Tetragonal TlCuTe from first principles

This crystal was modelled from TlCuSe (P4/nmm) by replacing Se by Te.

Our DFT code relaxed the cell in r2SCAN+rVV10, with our DFT code's soft PAW datasets, plane waves to 500 eV, Gaussian smearing of 0.02 eV. A copy was also relaxed with rVV10 (our DFT code) and LDA (GPAW).

Computing times, on virtual CPUs of a shared AMD EPYC server
Method | k-points | One run
r2SCAN+rVV10 (our DFT code) | 7×7×3 | 22 s on 1 CPU
r2SCAN+rVV10 (VASP) | 7×7×3 | not given
rVV10 (our DFT code) | 7×7×3 | 18 s on 1 CPU
LDA (GPAW) | 7×7×3 | not given
MS2 (GPAW) | 7×7×3 | not given
TM (VASP) | 7×7×3 | not given
One run is the wall time to compute the 6-atom cell from scratch, at fixed geometry with those k-points, plus any analysis of its bands, orbitals and charges, which differs between methods.

A machine-learned potential finds that this structure, once disturbed, distorts and gains at least 17 meV per atom.

The crystal is tetragonal, P4/nmm (No. 129, origin choice 1), with a = 4.271 Å, c = 8.440 Å. Its sites are Cu 2a (0, 0, 0); Te 2c (0, 1/2, 0.188); Tl 2c (1/2, 0, 0.357). Tl has 4 Te at 3.34 Å.

At 0 K, r2SCAN+rVV10 finds it unstable, with imaginary vibration at the zone centre (down to 33i cm⁻¹), though LDA finds no imaginary vibration at the zone centre.

Property | Method and value
Formation energy (eV/atom) | r2SCAN+rVV10 gives −0.150, rVV10 gives −0.084, LDA gives −0.073
Volume per atom (Å³) | r2SCAN+rVV10 gives 25.66, rVV10 gives 27.08, LDA gives 23.02
Highest TO phonon at Γ (cm⁻¹) | r2SCAN+rVV10 gives 137, rVV10 gives 120, LDA gives 178

It has no band gap in r2SCAN+rVV10. Local-orbital LDA in the program SIESTA disagrees on the band gap, giving 0.26 eV.